Crystal record: MgSn3Ge2Si2N8 (P1)

This crystal was derived from Mg2GeSiN4 (Pc; itself made from MgGeN2 by substitution) by replacing 75% of the Mg by Sn in an ordered pattern.

Method
VASP relaxed the cell in PBE, with PBE PAW potentials (N, Mg, Si, Ge_d, Sn_d), a 520 eV cutoff, Gaussian smearing of 0.02 eV. That geometry also served for the hybrid PBE0@PBE (GPAW). A copy was also relaxed with the machine-learned potential SevenNet-0.

Computing times, on virtual CPUs of a shared server
Method | k-points | One run
PBE (VASP) | 5×4×4 | not given
GLLB-SC (GPAW) | 5×4×4 | 2.5 min on 6 CPUs
PBE0@PBE (GPAW) | 3×2×3 | 4.3 min on 4 CPUs
SevenNet-0 | n/a | under 1 s on 1 CPU
One run is the wall time to compute the 16-atom cell from scratch, at fixed geometry with those k-points, plus any analysis of its bands, orbitals and charges, which differs between methods.

An atom moved by 1.1 Å as the cell relaxed, so its bonds may not be those that it was built with. The PBE0@PBE k-mesh misses a band edge, which was reached by a step of 0.19 eV along the PBE bands.

Structure
The crystal is triclinic (P1). Its primitive cell in extended XYZ format, in Å:
16
Lattice="5.1595 -0.0599 0.0006 -0.0761 7.3937 -0.2409 0.0004 -0.1978 5.568" pbc="T T T"
N 1.953 7.159 3.825
N 4.925 4.137 1.714
N 4.279 3.403 4.195
N 1.768 7.229 1.08
N 1.888 2.299 3.007
N 1.763 4.655 5.041
N 4.236 6.093 5.203
N 4.354 0.855 2.51
Mg 0.316 6.437 2.651
Sn 2.556 2.535 5.224
Sn 2.797 4.424 2.606
Sn 0.119 0.851 0.269
Si 2.484 6.249 5.209
Si 2.602 0.678 2.69
Ge -0.031 4.726 -0.089
Ge 0.044 2.607 2.813

Properties
Property | PBE | PBE0@PBE | SevenNet-0
Band gap (eV) | 1.14 | 2.29 | n/a
Formation energy (eV/atom) | −0.253 | n/a | −0.319
Volume per atom (Å³) | 13.26 | n/a | 13.40
Bulk modulus (GPa) | n/a | n/a | 93

In PBE the gap is indirect; the valence edge is mainly N p and Sn s.

Stability
At 0 K, SevenNet-0 finds no imaginary vibration in a supercell of 64 atoms.